Relaxed structures: AgInAsCl

The amount of Zn in AgInAsCl was varied, by putting it in place of one In atom in cells of 36 and 16 atoms. In each cell the atoms and the lattice relaxed.

AgInAsCl (P3m1), relaxed in PBEsol:
{"group": "P3m1", "cell": {"a": 4.265, "c": 6.94}, "sites": [["Ag", "1c", "2/3", "1/3", 0.0206], ["As", "1c", "2/3", "1/3", 0.3791], ["Cl", "1a", 0, 0, 0.8651], ["In", "1a", 0, 0, 0.4892]]}

Zn substituting for In in AgInAsCl (P3m1), 11.1% Zn, relaxed in r2SCAN:
{"group": "R3m", "cell": {"a": 12.696, "c": 21.314}, "sites": [["Ag", "9b", 0.1086, 0.2172, 0.3408], ["Ag", "9b", 0.109, 0.5545, 0.6791], ["Ag", "9b", 0.1105, 0.5553, 0.3417], ["As", "9b", 0.1032, 0.2064, 0.1293], ["As", "9b", 0.1098, 0.5549, 0.1252], ["As", "9b", 0.111, 0.2221, 0.7926], ["Cl", "3a", 0, 0, 0.2826], ["Cl", "3a", 0, 0, 0.6176], ["Cl", "3a", 0, 0, 0.9525], ["Cl", "18c", 0.0004, 0.3322, 0.9518], ["In", "3a", 0, 0, 0.4954], ["In", "3a", 0, 0, 0.8321], ["In", "18c", 0.0022, 0.3303, 0.1626], ["Zn", "3a", 0, 0, 0.1695]]}

Zn substituting for In in AgInAsCl (P3m1), 11.1% Zn, relaxed in PBEsol:
{"group": "R3m", "cell": {"a": 12.627, "c": 20.955}, "sites": [["Ag", "9b", 0.1088, 0.5544, 0.6777], ["Ag", "9b", 0.1097, 0.2194, 0.3388], ["Ag", "9b", 0.1109, 0.5554, 0.3398], ["As", "9b", 0.1024, 0.2048, 0.1288], ["As", "9b", 0.1096, 0.5548, 0.1241], ["As", "9b", 0.111, 0.222, 0.7916], ["Cl", "3a", 0, 0, 0.2852], ["Cl", "3a", 0, 0, 0.6196], ["Cl", "3a", 0, 0, 0.955], ["Cl", "18c", 0.0005, 0.3321, 0.954], ["In", "3a", 0, 0, 0.4954], ["In", "3a", 0, 0, 0.8327], ["In", "18c", 0.0024, 0.3302, 0.1627], ["Zn", "3a", 0, 0, 0.1716]]}

Zn substituting for In in AgInAsCl (P3m1), 25% Zn, relaxed in r2SCAN:
16
Lattice="-2.0808 -3.6053 -7.1593 2.0819 3.6047 -7.1593 8.3266 -0.0007 -0.0005" pbc="T T T"
As 1.936 1.122 -11.597
As 6.391 1.117 -11.573
In 4.158 0.047 -10.83
Zn 0.008 -0.005 -10.643
Cl 0.022 -0.013 -8.268
Cl 4.145 -0.014 -8.221
Ag 6.283 1.179 -7.004
Ag 0.003 -2.361 -6.925
Ag 4.16 -2.402 -6.903
Ag 2.046 1.177 -6.925
As 6.248 1.199 -4.504
As 2.077 1.368 -4.437
In 0.043 -0.025 -3.652
In 4.119 -0.019 -3.67
Cl 4.165 0.023 -1.061
Cl 8.325 0 -1.066

Zn substituting for In in AgInAsCl (P3m1), 25% Zn, relaxed in PBEsol:
16
Lattice="-2.0686 -3.5827 -7.0455 2.0684 3.5828 -7.0455 8.2692 0.0028 0.0002" pbc="T T T"
As 1.898 1.102 -11.43
As 6.367 1.101 -11.404
In 4.127 0.058 -10.663
Zn 0.008 -0.004 -10.411
Cl 0.022 -0.013 -8.068
Cl 4.113 -0.015 -8.05
Ag 6.209 1.192 -6.928
Ag -0.001 -2.383 -6.849
Ag 4.138 -2.389 -6.824
Ag 2.063 1.193 -6.849
As 6.203 1.196 -4.454
As 2.063 1.388 -4.385
In 0.052 -0.03 -3.611
In 4.082 -0.021 -3.617
Cl 4.138 0.028 -1.004
Cl 8.266 0.005 -1.02
